Tetragonal RbLiGa2S4 from first principles

This crystal was derived from NaLiGa2S4 (I-4) by replacing Na by Rb.

The geometry is from r2SCAN (our DFT code, 500 eV cutoff) under symmetry constraints. Single-point runs followed with the hybrid HSE06 (VASP). Values from PBEsol (our DFT code) and the machine-learned potential PET-OMAD-S follow a separate relaxation.

Computing times, on virtual CPUs of a shared Intel Xeon server
Method | k-points | One run
r2SCAN (our DFT code) | 5×5×5 | 2 min on 1 CPU
PBEsol (our DFT code) | 5×5×5 | 58 s on 1 CPU
r2SCAN+D3(BJ) (our DFT code) | 5×5×5 | 1.8 min on 1 CPU
PBE0 (VASP) | 3×3×3 | not given
HSE06 (VASP) | 3×3×3 | not given
PET-OMAD-S | n/a | under 1 s on 1 CPU
One run is the wall time to compute the 8-atom cell from scratch, at fixed geometry with those k-points, plus any analysis of its bands, orbitals and charges, which differs between methods.

The formation energy's elemental references include the S8 molecule.

The crystal is tetragonal (I-4). Its primitive cell in POSCAR format:
RbLiGa2S4
1.0
-3.2684 3.2684 4.4542
3.2684 -3.2684 4.4542
3.2684 3.2684 -4.4542
Li Rb S Ga
1 1 4 2
Direct
0.25 0.75 0.5
0 0 0
0.4755 0.872 0.0502
0.128 0.1782 0.6035
0.8218 0.4253 0.9498
0.5747 0.5245 0.3965
0.5 0.5 0
0.75 0.25 0.5

Rb has 4 S at 3.10 Å; Li has 4 S at 2.74 Å; Ga has 4 S at 2.27 to 2.32 Å.

Property | r2SCAN | HSE06 | PBEsol | PET-OMAD-S
Band gap (eV) | 2.95 | 3.58 | 2.39 | n/a
Formation energy (eV/atom) | −1.110 | n/a | −0.950 | −0.944
Volume per atom (Å³) | 23.79 | n/a | 23.24 | 23.29
Mean static permittivity | 12.1 | n/a | 11.3 | n/a
Bulk modulus (GPa) | n/a | n/a | 32 | 32
Harmonic-mean electron mass (m_e) | 0.370 | n/a | 0.337 | n/a
Long-wavelength refractive index | 2.11 | n/a | 2.23 | n/a
Shear modulus (GPa) | n/a | n/a | 13 | 12
Debye temperature from elasticity (K) | n/a | n/a | 238 | 226
Highest TO phonon at Γ (cm⁻¹) | 366 | n/a | 359 | 356

In r2SCAN the gap is direct; the valence edge is mainly S p.

At 0 K, r2SCAN finds no imaginary vibration at the zone centre.